Relaxed structures: Cd3Zn2S2Te3

In Cd3Zn2S2Te3, every Cd atom was replaced by Mg, Hg or Pb. Each began in the structure of Cd3Zn2S2Te3, and the atoms and the lattice relaxed within its symmetry.

Cd3Zn2S2Te3 (Imm2), relaxed in r2SCAN (our DFT code):
{"group": "Imm2", "cell": {"a": 4.322, "b": 4.324, "c": 30.261}, "sites": [["Cd", "2a", 0, 0, 0.2022], ["Cd", "2a", 0, 0, 0.8196], ["Cd", "2a", 0, 0, 0.9837], ["S", "2b", 0, 0.5, 0.3657], ["S", "2b", 0, 0.5, 0.9376], ["Te", "2b", 0, 0.5, 0.1431], ["Te", "2b", 0, 0.5, 0.5428], ["Te", "2b", 0, 0.5, 0.7608], ["Zn", "2a", 0, 0, 0.4017], ["Zn", "2a", 0, 0, 0.5928]]}

Cd3Zn2S2Te3 (Imm2), relaxed in PBEsol (VASP):
{"group": "Imm2", "cell": {"a": 4.286, "b": 4.286, "c": 30.035}, "sites": [["Cd", "2b", 0, 0.5, 0.2022], ["Cd", "2b", 0, 0.5, 0.8192], ["Cd", "2b", 0, 0.5, 0.984], ["S", "2a", 0, 0, 0.3655], ["S", "2a", 0, 0, 0.9378], ["Te", "2a", 0, 0, 0.1432], ["Te", "2a", 0, 0, 0.5429], ["Te", "2a", 0, 0, 0.7606], ["Zn", "2b", 0, 0.5, 0.4016], ["Zn", "2b", 0, 0.5, 0.593]]}

Cd3Zn2S2Te3 (Imm2), relaxed in PBEsol+SOC (our DFT code):
{"group": "Imm2", "cell": {"a": 4.281, "b": 4.282, "c": 30.028}, "sites": [["Cd", "2b", 0, 0.5, 0.2022], ["Cd", "2b", 0, 0.5, 0.8193], ["Cd", "2b", 0, 0.5, 0.9838], ["S", "2a", 0, 0, 0.3654], ["S", "2a", 0, 0, 0.9378], ["Te", "2a", 0, 0, 0.1433], ["Te", "2a", 0, 0, 0.5428], ["Te", "2a", 0, 0, 0.7607], ["Zn", "2b", 0, 0.5, 0.4016], ["Zn", "2b", 0, 0.5, 0.5929]]}

Cd3Zn2S2Te3 (Imm2), relaxed in BEEF-vdW (VASP):
{"group": "Imm2", "cell": {"a": 4.39, "b": 4.391, "c": 30.921}, "sites": [["Cd", "2a", 0, 0, 0.2021], ["Cd", "2a", 0, 0, 0.8191], ["Cd", "2a", 0, 0, 0.9842], ["S", "2b", 0, 0.5, 0.3654], ["S", "2b", 0, 0.5, 0.9379], ["Te", "2b", 0, 0.5, 0.1432], ["Te", "2b", 0, 0.5, 0.5429], ["Te", "2b", 0, 0.5, 0.7606], ["Zn", "2a", 0, 0, 0.4017], ["Zn", "2a", 0, 0, 0.5929]]}

Cd3Zn2S2Te3 (Imm2), relaxed in LDA (CP2K):
{"group": "Imm2", "cell": {"a": 4.258, "b": 4.259, "c": 29.795}, "sites": [["Cd", "2a", 0, 0, 0.2022], ["Cd", "2a", 0, 0, 0.8194], ["Cd", "2a", 0, 0, 0.9839], ["S", "2b", 0, 0.5, 0.3659], ["S", "2b", 0, 0.5, 0.9374], ["Te", "2b", 0, 0.5, 0.1431], ["Te", "2b", 0, 0.5, 0.5429], ["Te", "2b", 0, 0.5, 0.7607], ["Zn", "2a", 0, 0, 0.4016], ["Zn", "2a", 0, 0, 0.5929]]}

Mg3Zn2S2Te3 (Imm2), relaxed in BEEF-vdW (VASP):
{"group": "Imm2", "cell": {"a": 4.322, "b": 4.325, "c": 30.173}, "sites": [["Mg", "2a", 0, 0, 0.2038], ["Mg", "2a", 0, 0, 0.8196], ["Mg", "2a", 0, 0, 0.9825], ["S", "2b", 0, 0.5, 0.3621], ["S", "2b", 0, 0.5, 0.9401], ["Te", "2b", 0, 0.5, 0.1456], ["Te", "2b", 0, 0.5, 0.5405], ["Te", "2b", 0, 0.5, 0.7618], ["Zn", "2a", 0, 0, 0.4011], ["Zn", "2a", 0, 0, 0.5929]]}

Mg3Zn2S2Te3 (Imm2), relaxed in LDA (CP2K):
{"group": "Imm2", "cell": {"a": 4.236, "b": 4.238, "c": 29.379}, "sites": [["Mg", "2b", 0, 0.5, 0.203], ["Mg", "2b", 0, 0.5, 0.8205], ["Mg", "2b", 0, 0.5, 0.9824], ["S", "2a", 0, 0, 0.3646], ["S", "2a", 0, 0, 0.9385], ["Te", "2a", 0, 0, 0.1439], ["Te", "2a", 0, 0, 0.5412], ["Te", "2a", 0, 0, 0.7618], ["Zn", "2b", 0, 0.5, 0.4015], ["Zn", "2b", 0, 0.5, 0.5924]]}

Hg3Zn2S2Te3 (Imm2), relaxed in r2SCAN (our DFT code):
{"group": "Imm2", "cell": {"a": 4.327, "b": 4.327, "c": 30.429}, "sites": [["Hg", "2b", 0, 0.5, 0.0155], ["Hg", "2b", 0, 0.5, 0.181], ["Hg", "2b", 0, 0.5, 0.7982], ["S", "2a", 0, 0, 0.1336], ["S", "2a", 0, 0, 0.5627], ["Te", "2a", 0, 0, 0.3573], ["Te", "2a", 0, 0, 0.7396], ["Te", "2a", 0, 0, 0.9566], ["Zn", "2b", 0, 0.5, 0.4071], ["Zn", "2b", 0, 0.5, 0.5982]]}

Hg3Zn2S2Te3 (Imm2), relaxed in BEEF-vdW (VASP):
{"group": "Imm2", "cell": {"a": 4.402, "b": 4.41, "c": 31.333}, "sites": [["Hg", "2b", 0, 0.5, 0.0151], ["Hg", "2b", 0, 0.5, 0.1811], ["Hg", "2b", 0, 0.5, 0.7984], ["S", "2a", 0, 0, 0.1335], ["S", "2a", 0, 0, 0.5627], ["Te", "2a", 0, 0, 0.3577], ["Te", "2a", 0, 0, 0.7399], ["Te", "2a", 0, 0, 0.9563], ["Zn", "2b", 0, 0.5, 0.4072], ["Zn", "2b", 0, 0.5, 0.5981]]}

Hg3Zn2S2Te3 (Imm2), relaxed in LDA (CP2K):
{"group": "Imm2", "cell": {"a": 4.263, "b": 4.266, "c": 29.922}, "sites": [["Hg", "2a", 0, 0, 0.0161], ["Hg", "2a", 0, 0, 0.1803], ["Hg", "2a", 0, 0, 0.7981], ["S", "2b", 0, 0.5, 0.1334], ["S", "2b", 0, 0.5, 0.5629], ["Te", "2b", 0, 0.5, 0.3574], ["Te", "2b", 0, 0.5, 0.7393], ["Te", "2b", 0, 0.5, 0.9569], ["Zn", "2a", 0, 0, 0.4073], ["Zn", "2a", 0, 0, 0.5982]]}

Pb3Zn2S2Te3 (Imm2), unstable to distortion according to a learned potential, relaxed in PBEsol+SOC (our DFT code):
{"group": "Imm2", "cell": {"a": 4.313, "b": 4.324, "c": 35.105}, "sites": [["Pb", "2a", 0, 0, 0.1969], ["Pb", "2a", 0, 0, 0.8222], ["Pb", "2a", 0, 0, 0.9853], ["S", "2b", 0, 0.5, 0.3735], ["S", "2b", 0, 0.5, 0.934], ["Te", "2b", 0, 0.5, 0.1342], ["Te", "2b", 0, 0.5, 0.549], ["Te", "2b", 0, 0.5, 0.7597], ["Zn", "2a", 0, 0, 0.4037], ["Zn", "2a", 0, 0, 0.5915]]}

Pb3Zn2S2Te3 (Imm2), unstable to distortion according to a learned potential, relaxed in BEEF-vdW (VASP):
{"group": "Imm2", "cell": {"a": 4.499, "b": 4.507, "c": 35.277}, "sites": [["Pb", "2b", 0, 0.5, 0.1975], ["Pb", "2b", 0, 0.5, 0.8228], ["Pb", "2b", 0, 0.5, 0.9846], ["S", "2a", 0, 0, 0.3736], ["S", "2a", 0, 0, 0.9338], ["Te", "2a", 0, 0, 0.1344], ["Te", "2a", 0, 0, 0.5483], ["Te", "2a", 0, 0, 0.7602], ["Zn", "2b", 0, 0.5, 0.4037], ["Zn", "2b", 0, 0.5, 0.5911]]}

Pb3Zn2S2Te3 (Imm2), unstable to distortion according to a learned potential, relaxed in LDA (CP2K):
{"group": "Imm2", "cell": {"a": 4.264, "b": 4.273, "c": 34.672}, "sites": [["Pb", "2a", 0, 0, 0.1972], ["Pb", "2a", 0, 0, 0.8221], ["Pb", "2a", 0, 0, 0.9851], ["S", "2b", 0, 0.5, 0.3731], ["S", "2b", 0, 0.5, 0.9339], ["Te", "2b", 0, 0.5, 0.135], ["Te", "2b", 0, 0.5, 0.5486], ["Te", "2b", 0, 0.5, 0.7598], ["Zn", "2a", 0, 0, 0.4035], ["Zn", "2a", 0, 0, 0.5917]]}

Pb3Zn2S2Te3 (Imm2), held on the lattice of Cd3Zn2S2Te3, relaxed in r2SCAN (our DFT code):
{"group": "Imm2", "cell": {"a": 4.322, "b": 4.324, "c": 30.264}, "sites": [["Pb", "2a", 0, 0, 0.1986], ["Pb", "2a", 0, 0, 0.831], ["Pb", "2a", 0, 0, 0.9777], ["S", "2b", 0, 0.5, 0.3829], ["S", "2b", 0, 0.5, 0.9258], ["Te", "2b", 0, 0.5, 0.1319], ["Te", "2b", 0, 0.5, 0.5449], ["Te", "2b", 0, 0.5, 0.7648], ["Zn", "2a", 0, 0, 0.404], ["Zn", "2a", 0, 0, 0.5884]]}

Pb3Zn2S2Te3 (Imm2), held on the lattice of Cd3Zn2S2Te3, relaxed in PBEsol (VASP):
{"group": "Imm2", "cell": {"a": 4.286, "b": 4.286, "c": 30.035}, "sites": [["Pb", "2a", 0, 0, 0.1989], ["Pb", "2a", 0, 0, 0.8318], ["Pb", "2a", 0, 0, 0.977], ["S", "2b", 0, 0.5, 0.3837], ["S", "2b", 0, 0.5, 0.9251], ["Te", "2b", 0, 0.5, 0.1319], ["Te", "2b", 0, 0.5, 0.5443], ["Te", "2b", 0, 0.5, 0.7654], ["Zn", "2a", 0, 0, 0.4038], ["Zn", "2a", 0, 0, 0.5882]]}

Pb3Zn2S2Te3 (Imm2), held on the lattice of Cd3Zn2S2Te3, relaxed in BEEF-vdW (VASP):
{"group": "Imm2", "cell": {"a": 4.39, "b": 4.391, "c": 30.921}, "sites": [["Pb", "2b", 0, 0.5, 0.1985], ["Pb", "2b", 0, 0.5, 0.8297], ["Pb", "2b", 0, 0.5, 0.9787], ["S", "2a", 0, 0, 0.3813], ["S", "2a", 0, 0, 0.9272], ["Te", "2a", 0, 0, 0.1324], ["Te", "2a", 0, 0, 0.5453], ["Te", "2a", 0, 0, 0.7641], ["Zn", "2b", 0, 0.5, 0.4042], ["Zn", "2b", 0, 0.5, 0.5887]]}

Pb3Zn2S2Te3 (Imm2), held on the lattice of Cd3Zn2S2Te3, relaxed in LDA (CP2K):
{"group": "Imm2", "cell": {"a": 4.258, "b": 4.259, "c": 29.796}, "sites": [["Pb", "2b", 0, 0.5, 0.199], ["Pb", "2b", 0, 0.5, 0.8312], ["Pb", "2b", 0, 0.5, 0.9772], ["S", "2a", 0, 0, 0.3824], ["S", "2a", 0, 0, 0.9261], ["Te", "2a", 0, 0, 0.1328], ["Te", "2a", 0, 0, 0.5439], ["Te", "2a", 0, 0, 0.7653], ["Zn", "2b", 0, 0.5, 0.4037], ["Zn", "2b", 0, 0.5, 0.5884]]}
